Relaxed structures: VNb2TaO8

In VNb2TaO8, every Nb atom was replaced by Ru, Hf, W or Ir. Each began in the structure of VNb2TaO8, and the atoms and the lattice relaxed within its symmetry.

VRu2TaO8 (Cmm2), relaxed in PBEsol (VASP):
{"group": "Cmm2", "cell": {"a": 6.615, "b": 6.669, "c": 5.674}, "sites": [["O", "4d", 0.1954, 0, 0.2568], ["O", "4d", 0.2112, 0, 0.7374], ["O", "4e", 0, 0.2802, 0.4958], ["O", "4e", 0, 0.2962, 0.9989], ["Ru", "2a", 0, 0, 0.9846], ["Ru", "2b", 0, 0.5, 0.7427], ["Ta", "2b", 0, 0.5, 0.2642], ["V", "2a", 0, 0, 0.5309]]}

VHf2TaO8 (Cmm2), spin-polarized, relaxed in PBEsol (VASP):
{"group": "Cmm2", "cell": {"a": 6.681, "b": 6.724, "c": 6.221}, "sites": [["Hf", "2a", 0, 0, 0.9991], ["Hf", "2b", 0, 0.5, 0.7488], ["O", "4d", 0.1938, 0, 0.7427], ["O", "4d", 0.2007, 0, 0.2563], ["O", "4e", 0, 0.3016, 0.489], ["O", "4e", 0, 0.3077, 0.0086], ["Ta", "2b", 0, 0.5, 0.2597], ["V", "2a", 0, 0, 0.4993]]}

VW2TaO8 (Cmm2), relaxed in PBEsol (VASP):
{"group": "Cmm2", "cell": {"a": 6.789, "b": 6.825, "c": 5.641}, "sites": [["O", "4d", 0.1999, 0, 0.7497], ["O", "4d", 0.2175, 0, 0.242], ["O", "4e", 0, 0.2757, 0.5037], ["O", "4e", 0, 0.2908, 0.0097], ["Ta", "2b", 0, 0.5, 0.735], ["V", "2a", 0, 0, 0.4682], ["W", "2a", 0, 0, 0.0124], ["W", "2b", 0, 0.5, 0.2742]]}

VIr2TaO8 (Cmm2), relaxed in PBEsol (VASP):
{"group": "Cmm2", "cell": {"a": 6.594, "b": 6.684, "c": 5.816}, "sites": [["Ir", "2a", 0, 0, 0.0093], ["Ir", "2b", 0, 0.5, 0.261], ["O", "4d", 0.1905, 0, 0.7367], ["O", "4d", 0.2059, 0, 0.2684], ["O", "4e", 0, 0.2842, 0.5086], ["O", "4e", 0, 0.3029, 0.9962], ["Ta", "2b", 0, 0.5, 0.738], ["V", "2a", 0, 0, 0.4719]]}

VRu2TaO8 (Cmm2), held on the lattice of VNb2TaO8, spin-polarized, relaxed in r2SCAN (VASP):
{"group": "Cmm2", "cell": {"a": 6.7, "b": 6.763, "c": 6.127}, "sites": [["O", "4d", 0.1929, 0, 0.2588], ["O", "4d", 0.2024, 0, 0.7328], ["O", "4e", 0, 0.29, 0.4888], ["O", "4e", 0, 0.3024, 0.0038], ["Ru", "2a", 0, 0, 0.9962], ["Ru", "2b", 0, 0.5, 0.7437], ["Ta", "2b", 0, 0.5, 0.2603], ["V", "2a", 0, 0, 0.5313]]}

VRu2TaO8 (Cmm2), held on the lattice of VNb2TaO8, spin-polarized, relaxed in PBEsol (VASP) (doubtful):
{"group": "Cmm2", "cell": {"a": 6.728, "b": 6.79, "c": 5.94}, "sites": [["O", "4d", 0.1948, 0, 0.7443], ["O", "4d", 0.2074, 0, 0.2634], ["O", "4e", 0, 0.285, 0.5072], ["O", "4e", 0, 0.3004, 0.0009], ["Ru", "2a", 0, 0, 0.0119], ["Ru", "2b", 0, 0.5, 0.2559], ["Ta", "2b", 0, 0.5, 0.7347], ["V", "2a", 0, 0, 0.4657]]}
